Relaxed structures: ScNbO4

In ScNbO4, every Sc atom was replaced by Al or Y. Each began in the structure of ScNbO4, and the atoms and the lattice relaxed within its symmetry.

ScNbO4 (I-4m2), relaxed in r2SCAN (VASP):
{"group": "I-4m2", "cell": {"a": 3.937, "c": 10.224}, "sites": [["Nb", "2a", 0, 0, 0], ["O", "4e", 0, 0, 0.1925], ["O", "4f", 0, 0.5, 0.5317], ["Sc", "2d", 0, 0.5, 0.75]]}

ScNbO4 (I-4m2), relaxed in PBE (CP2K):
{"group": "I-4m2", "cell": {"a": 3.962, "c": 10.314}, "sites": [["Nb", "2a", 0, 0, 0], ["O", "4e", 0, 0, 0.1927], ["O", "4f", 0, 0.5, 0.5329], ["Sc", "2d", 0, 0.5, 0.75]]}

AlNbO4 (I-4m2), relaxed in PBE (CP2K):
{"group": "I-4m2", "cell": {"a": 3.837, "c": 9.621}, "sites": [["Al", "2d", 0, 0.5, 0.75], ["Nb", "2a", 0, 0, 0], ["O", "4e", 0, 0, 0.2094], ["O", "4f", 0, 0.5, 0.55]]}

YNbO4 (I-4m2), unstable to distortion according to a learned potential, relaxed in r2SCAN (VASP):
{"group": "I-4m2", "cell": {"a": 4.002, "c": 11.027}, "sites": [["Nb", "2a", 0, 0, 0], ["O", "4e", 0, 0, 0.1779], ["O", "4f", 0, 0.5, 0.5254], ["Y", "2d", 0, 0.5, 0.75]]}

YNbO4 (I-4m2), unstable to distortion according to a learned potential, relaxed in PBE (CP2K):
{"group": "I-4m2", "cell": {"a": 4.033, "c": 11.128}, "sites": [["Nb", "2a", 0, 0, 0], ["O", "4e", 0, 0, 0.1781], ["O", "4f", 0, 0.5, 0.5259], ["Y", "2d", 0, 0.5, 0.75]]}

AlNbO4 (I-4m2), held on the lattice of ScNbO4, relaxed in r2SCAN (VASP):
{"group": "I-4m2", "cell": {"a": 3.937, "c": 10.224}, "sites": [["Al", "2d", 0, 0.5, 0.75], ["Nb", "2a", 0, 0, 0], ["O", "4e", 0, 0, 0.1988], ["O", "4f", 0, 0.5, 0.5517]]}

AlNbO4 (I-4m2), held on the lattice of ScNbO4, relaxed in PBEsol (VASP):
{"group": "I-4m2", "cell": {"a": 3.925, "c": 10.161}, "sites": [["Al", "2d", 0, 0.5, 0.75], ["Nb", "2a", 0, 0, 0], ["O", "4e", 0, 0, 0.1991], ["O", "4f", 0, 0.5, 0.5506]]}

AlNbO4 (I-4m2), held on the lattice of ScNbO4, relaxed in PBE (CP2K):
{"group": "I-4m2", "cell": {"a": 3.962, "c": 10.314}, "sites": [["Al", "2d", 0, 0.5, 0.75], ["Nb", "2a", 0, 0, 0], ["O", "4e", 0, 0, 0.1983], ["O", "4f", 0, 0.5, 0.5524]]}
